Monoclinic Y2SnTe4 from first principles

This crystal was derived from Y2SnTe4 (C2/m) by rearranging the Y and Sn atoms into a pattern of space group Cm.

How was it computed?
The geometry is from HSE06 (VASP, 450 eV cutoff) under symmetry constraints. Values from r2SCAN (VASP) and the machine-learned potential PET-OMat-S follow a separate relaxation.

Computing times, on virtual CPUs of a shared Intel Xeon server
Method | k-points | One run
HSE06 (VASP) | 4×2×2 | not given
r2SCAN (VASP) | 6×4×4 | not given
GLLB-SC (GPAW) | 6×4×4 | 5.6 min on 2 CPUs
TASK (GPAW) | 6×4×4 | 13 min on 2 CPUs
revM06 (VASP) | 3×2×2 | not given
PET-OMat-S | n/a | under 1 s on 1 CPU
One run is the wall time to compute the 7-atom cell from scratch, at fixed geometry with those k-points, plus any analysis of its bands, orbitals and charges, which differs between methods. Semilocal runs correct the energies, forces and stresses of HSE06 (VASP) for a coarse k-mesh, and a single run's time leaves them out.

Spin-orbit coupling is left out of the properties listed below, though the crystal holds Te. The HSE06 k-mesh is coarse, which can put its gap about 0.05 eV off.

Where are the atoms?
data_Y2SnTe4
_symmetry_space_group_name_H-M 'Cm'
_symmetry_Int_Tables_number 8
_cell_length_a 15.887
_cell_length_b 4.386
_cell_length_c 7.942
_cell_angle_alpha 90
_cell_angle_beta 117.45
_cell_angle_gamma 90
loop_
_atom_site_label
_atom_site_fract_x
_atom_site_fract_y
_atom_site_fract_z
Y1 0.2666 0 0.2828
Sn1 0.7293 0 0.6953
Y2 0.9929 0 0.9956
Te1 0.1195 0 0.43
Te2 0.883 0 0.5564
Te3 0.3744 0 0.0441
Te4 0.6342 0 0.9958

What does the calculation predict?
Property | HSE06 | r2SCAN | PET-OMat-S
Band gap (eV) | 1.12 | 0.89 | n/a
Formation energy (eV/atom) | −1.246 | −1.252 | −1.082
Volume per atom (Å³) | 35.08 | 35.32 | 35.49
Bulk modulus (GPa) | n/a | n/a | 29

In HSE06 the gap is indirect; the valence edge is mainly Te p and Sn s; the conduction edge is mainly Y d. revM06 typically makes a semiconductor's gap 1.3 eV too wide. The hybrid revM06 in the program VASP disagrees on the band gap, giving 2.45 eV. Local-orbital PBEsol in the program SIESTA disagrees on the band gap, giving 0.46 eV.

What is known of its stability?
At 0 K, PET-OMat-S finds no imaginary vibration in a supercell of 14 atoms.